Relaxed structures: ZnTe

Biaxial strain was applied to ZnTe in the (001) plane. Positive strain is tensile. The atoms and the rest of the lattice relaxed, so that the only stress is the imposed one.

ZnTe (F-43m), +3.6% biaxial strain in the (001) plane, relaxed in PBE (VASP):
{"group": "I-4m2", "cell": {"a": 4.528, "c": 5.938}, "sites": [["Te", "2c", 0, 0.5, 0.25], ["Zn", "2b", 0, 0, 0.5]]}

ZnTe (F-43m), +3.6% biaxial strain in the (001) plane, other dimensions held, relaxed in PBE (VASP):
{"group": "I-4m2", "cell": {"a": 4.528, "c": 6.18}, "sites": [["Te", "2c", 0, 0.5, 0.25], ["Zn", "2b", 0, 0, 0.5]]}
